Computed properties of Cd4ZnHgTe6 (Pm)

This crystal was built from Cd2HgTe3 (Pm; itself made from CdTe by substitution) by replacing 50% of the Hg by Zn in an ordered pattern.

The geometry is from r2SCAN (VASP, 450 eV cutoff) under symmetry constraints. Single-point runs followed with the hybrid HSE06+D3(BJ) (VASP). Values from PBEsol (Quantum ESPRESSO) follow a separate relaxation.

Computing times, on virtual CPUs of a shared Intel Xeon server
Method | k-points | One run
r2SCAN (VASP) | 3×6×2 | not given
r2SCAN (GPAW) | 3×6×2 | 6.9 min on 8 CPUs
PBEsol (Quantum ESPRESSO) | 3×6×2 | not given
rSCAN (VASP) | 3×6×2 | not given
HSE06+D3(BJ) (VASP) | 2×3×1 | not given
One run is the wall time to compute the 12-atom cell from scratch, at fixed geometry with those k-points, plus any analysis of its bands, orbitals and charges, which differs between methods.

Spin-orbit coupling is left out of the properties listed below, though the crystal holds Hg and Te.

The crystal is monoclinic (Pm). Its primitive cell in extended XYZ format, in Å:
12
Lattice="-7.9469 0 0.0049 0 4.5814 0 0.0069 0 -11.2415" pbc="T T T"
Cd -3.976 2.291 -0.016
Cd -5.326 0 -7.471
Cd -1.296 2.291 -7.576
Cd -2.618 0 -3.744
Te -3.982 2.291 -8.426
Te -7.932 0 -8.586
Te -1.309 2.291 -4.746
Te -2.529 0 -0.905
Te -5.302 0 -4.638
Te -6.734 2.291 -0.805
Zn -0.004 0 -0.008
Hg -6.644 2.291 -3.635

At 0 K, the machine-learned potential PET-OMAD-S finds no imaginary vibration in a supercell of 48 atoms.

Property | r2SCAN | HSE06+D3(BJ) | PBEsol
Band gap (eV) | 0.85 | 1.20 | 0.37
Formation energy (eV/atom) | −0.493 | n/a | −0.321
Volume per atom (Å³) | 34.11 | n/a | 33.28
Harmonic-mean electron mass (m_e) | 0.073 | n/a | 0.036
Harmonic-mean hole mass (m_e) | 0.17 | n/a | 0.10

In r2SCAN the gap is direct; the valence edge is mainly Te p; the conduction edge is mainly Te s and Cd s.